Relaxed structures: CsTlSnF6

In CsTlSnF6, every Cs atom was replaced by K, Rb or Au. Each began in the structure of CsTlSnF6, and the atoms and the lattice relaxed within its symmetry.

RbTlSnF6 (P3m1), held on the lattice of CsTlSnF6, relaxed in PBE:
{"group": "P3m1", "cell": {"a": 6.339, "c": 5.595}, "sites": [["F", "3d", 0.1513, 0.3026, 0.1708], ["F", "3d", 0.3025, 0.1512, 0.7679], ["Rb", "1c", "2/3", "1/3", 0.3833], ["Sn", "1a", 0, 0, 0.9684], ["Tl", "1b", "1/3", "2/3", 0.8321]]}
